Relaxed structures: AgInPtO4

In AgInPtO4, one Ag atom in 4 was replaced by Ni, Au or Hg. All runs used one cell of 28 atoms, in which the atoms and the lattice relaxed.

Ni substituting for Ag in AgInPtO4 (Imma), 1 in 4, spin-polarized, relaxed in r2SCAN:
28
Lattice="-6.28 0 0 0 -6.5289 0 0 0 9.01" pbc="T T T"
In 0 -6.52 0.039
In 0 -3.273 0.039
O -4.888 -1.632 0.195
O -1.392 -1.632 0.195
Ni -3.14 -4.897 1.114
O -3.14 -3.052 2.199
O 0 -2.926 2.195
Pt -4.691 -1.632 2.203
Pt -1.588 -1.632 2.203
O 0 -0.338 2.195
O -3.14 -0.212 2.199
Ag 0 -4.897 3.297
O -4.513 -1.632 4.233
O -1.767 -1.632 4.233
In -3.14 -6.518 4.469
In -3.14 -3.276 4.469
O -4.558 -4.897 4.785
O -1.722 -4.897 4.785
Ag 0 -1.632 5.693
O -3.14 -6.186 6.683
O -3.14 -3.608 6.683
Pt -4.694 -4.897 6.81
Pt -1.586 -4.897 6.81
O 0 -6.184 6.911
O 0 -3.609 6.911
Ag -3.14 -1.632 7.76
O -4.782 -4.897 8.911
O -1.498 -4.897 8.911

Ni substituting for Ag in AgInPtO4 (Imma), 1 in 4, spin-polarized, relaxed in PBEsol:
28
Lattice="-6.265 0 0 0 -6.4959 0 0 0 8.9896" pbc="T T T"
In 0 -6.485 0.038
In 0 -3.259 0.038
O -4.864 -1.624 0.2
O -1.401 -1.624 0.2
Ni -3.132 -4.872 1.096
O -3.132 -3.013 2.184
O 0 -2.916 2.202
Pt -4.683 -1.624 2.203
Pt -1.582 -1.624 2.203
O 0 -0.332 2.202
O -3.132 -0.234 2.184
Ag 0 -4.872 3.306
O -4.518 -1.624 4.225
O -1.747 -1.624 4.225
In -3.132 -6.484 4.459
In -3.132 -3.26 4.459
O -4.558 -4.872 4.775
O -1.707 -4.872 4.775
Ag 0 -1.624 5.677
O -3.132 -6.159 6.679
O -3.132 -3.584 6.679
Pt -4.684 -4.872 6.795
Pt -1.581 -4.872 6.795
O 0 -6.157 6.88
O 0 -3.586 6.88
Ag -3.132 -1.624 7.755
O -4.763 -4.872 8.877
O -1.502 -4.872 8.877

Au substituting for Ag in AgInPtO4 (Imma), 1 in 4, relaxed in r2SCAN:
28
Lattice="-6.2751 0 0 0 -6.5497 0 0 0 9.2141" pbc="T T T"
O -4.895 -1.637 0.229
O -1.38 -1.637 0.229
Au -3.138 -4.912 1.898
O 0 -2.931 2.188
Pt -4.726 -1.637 2.24
Pt -1.549 -1.637 2.24
O 0 -0.344 2.188
O -3.138 -2.911 2.311
O -3.138 -0.364 2.311
Ag 0 -4.912 3.392
O -4.527 -1.637 4.28
O -1.748 -1.637 4.28
In -3.138 -6.544 4.605
In -3.138 -3.28 4.605
O -4.546 -4.912 4.883
O -1.729 -4.912 4.883
Ag 0 -1.637 5.784
O -3.138 -6.216 6.805
O -3.138 -3.609 6.805
Pt -4.705 -4.912 6.914
Pt -1.57 -4.912 6.914
O 0 -6.214 6.99
O 0 -3.611 6.99
Ag -3.138 -1.637 7.985
O -4.842 -4.912 8.946
O -1.433 -4.912 8.946
In 0 -6.519 9.184
In 0 -3.305 9.184

Au substituting for Ag in AgInPtO4 (Imma), 1 in 4, relaxed in PBEsol:
28
Lattice="-6.2605 0 0 0 -6.5196 0 0 0 9.1951" pbc="T T T"
O -4.872 -1.63 0.229
O -1.389 -1.63 0.229
Au -3.13 -4.89 1.908
O 0 -2.921 2.193
Pt -4.715 -1.63 2.235
Pt -1.546 -1.63 2.235
O 0 -0.339 2.193
O -3.13 -2.899 2.301
O -3.13 -0.361 2.301
Ag 0 -4.89 3.387
O -4.531 -1.63 4.268
O -1.73 -1.63 4.268
In -3.13 -6.514 4.597
In -3.13 -3.266 4.597
O -4.551 -4.89 4.875
O -1.71 -4.89 4.875
Ag 0 -1.63 5.764
O -3.13 -6.189 6.801
O -3.13 -3.59 6.801
Pt -4.695 -4.89 6.898
Pt -1.566 -4.89 6.898
O 0 -6.188 6.963
O 0 -3.592 6.963
Ag -3.13 -1.63 7.974
O -4.817 -4.89 8.923
O -1.444 -4.89 8.923
In 0 -6.488 9.164
In 0 -3.292 9.164

Hg substituting for Ag in AgInPtO4 (Imma), 1 in 4, relaxed in r2SCAN:
28
Lattice="-6.3015 0 0 0 -6.6147 0 0 0 9.1557" pbc="T T T"
O -4.897 -1.654 0.252
O -1.405 -1.654 0.252
Hg -3.151 -4.961 1.212
O 0 -2.965 2.194
O 0 -0.343 2.194
Pt -4.736 -1.654 2.29
Pt -1.565 -1.654 2.29
O -3.151 -2.942 2.382
O -3.151 -0.365 2.382
Ag 0 -4.961 3.356
O -4.552 -1.654 4.325
O -1.749 -1.654 4.325
In -3.151 -6.613 4.577
In -3.151 -3.309 4.577
O -4.555 -4.961 4.839
O -1.746 -4.961 4.839
Ag 0 -1.654 5.801
O -3.151 -6.259 6.775
O -3.151 -3.663 6.775
Pt -4.726 -4.961 6.864
Pt -1.576 -4.961 6.864
O 0 -6.262 6.965
O 0 -3.66 6.965
Ag -3.151 -1.654 7.911
O -4.903 -4.961 8.911
O -1.398 -4.961 8.911
In 0 -3.292 9.154
In 0 -0.015 9.154

Hg substituting for Ag in AgInPtO4 (Imma), 1 in 4, relaxed in PBEsol:
28
Lattice="-6.2865 0 0 0 -6.5875 0 0 0 9.1388" pbc="T T T"
O -4.871 -1.647 0.257
O -1.416 -1.647 0.257
Hg -3.143 -4.941 1.203
O 0 -2.954 2.201
O 0 -0.339 2.201
Pt -4.725 -1.647 2.288
Pt -1.561 -1.647 2.288
O -3.143 -2.928 2.373
O -3.143 -0.366 2.373
Ag 0 -4.941 3.355
O -4.555 -1.647 4.315
O -1.731 -1.647 4.315
In -3.143 -6.585 4.569
In -3.143 -3.296 4.569
O -4.559 -4.941 4.833
O -1.728 -4.941 4.833
Ag 0 -1.647 5.784
O -3.143 -6.235 6.773
O -3.143 -3.646 6.773
O 0 -6.239 6.939
Pt -4.715 -4.941 6.851
Pt -1.571 -4.941 6.851
O 0 -3.642 6.939
Ag -3.143 -1.647 7.901
O -4.883 -4.941 8.885
O -1.403 -4.941 8.885
In 0 -3.278 9.137
In 0 -0.016 9.137
